Crystal record: Gd2La2O3N (Pm)

This crystal was modelled from GdLaO2 (R-3m) by replacing 25% of the O by N in an ordered pattern.

Structure relaxed by PBEsol in a DFT program. Relaxed separately: the hybrid HSE06 and the machine-learned potential SevenNet-l3i5.

Computing times, on virtual CPUs of a shared AMD EPYC server
Method | k-points | One run
PBEsol | 10×6×6 | 3.3 min on 1 CPU
r2SCAN | 10×6×6 | 1.9 min on 2 CPUs
HSE06 | 8×5×5 | 1.9 min on 8 CPUs
SevenNet-l3i5 | n/a | under 1 s on 1 CPU
One run is the wall time to compute the 8-atom cell from scratch, at fixed geometry with those k-points, plus any analysis of its bands, orbitals and charges, which differs between methods.

PBEsol: Without U the 4f levels lie too near the Fermi level. HSE06: An open 4f shell can settle in one of several states, which need not be the lowest. HSE06 tends to make a metal's bands too wide and its moments too large, so a GGA is often nearer to measurement. The density of states is a broadened average over interpolated bands, and can be 20% or more from the value at the Fermi level itself. Bulk Gd2La2O3N was computed with parallel spins. At its relaxed geometry under PBEsol, the lower of two antiparallel starts ends within 15 meV per magnetic atom, so the true order is left open.

The crystal is monoclinic (Pm). Its primitive cell in POSCAR format:
Gd2La2O3N
1.0
-1.7493 -3.0299 0
-5.2472 3.0295 -0.0032
1.7464 -1.0083 -5.8577
N O La Gd
1 3 2 2
Direct
0 0.7582 0.2754
0.5 0.2608 0.2817
0 0.2423 0.72
0.5 0.7389 0.7233
0 0.9999 0.0029
0.5 0.5015 0.0038
0.5 0.9946 0.4958
0 0.5037 0.4972

At 0 K, PBEsol finds no imaginary vibration at the zone centre.

Property | PBEsol | HSE06 | SevenNet-l3i5
Formation energy (eV/atom) | −2.672 | −2.559 | −2.546
Spin moment per atom (μB) | 1.70 | 1.75 | n/a
Volume per atom (Å³) | 15.52 | 15.92 | 16.15
Bulk modulus (GPa) | 145 | n/a | 147
Density of states within 0.4 eV of E_F (states/eV per atom) | 0.37 | 0.25 | n/a
Shear modulus (GPa) | 85 | n/a | 55

It has no band gap in PBEsol. It has none in HSE06 either.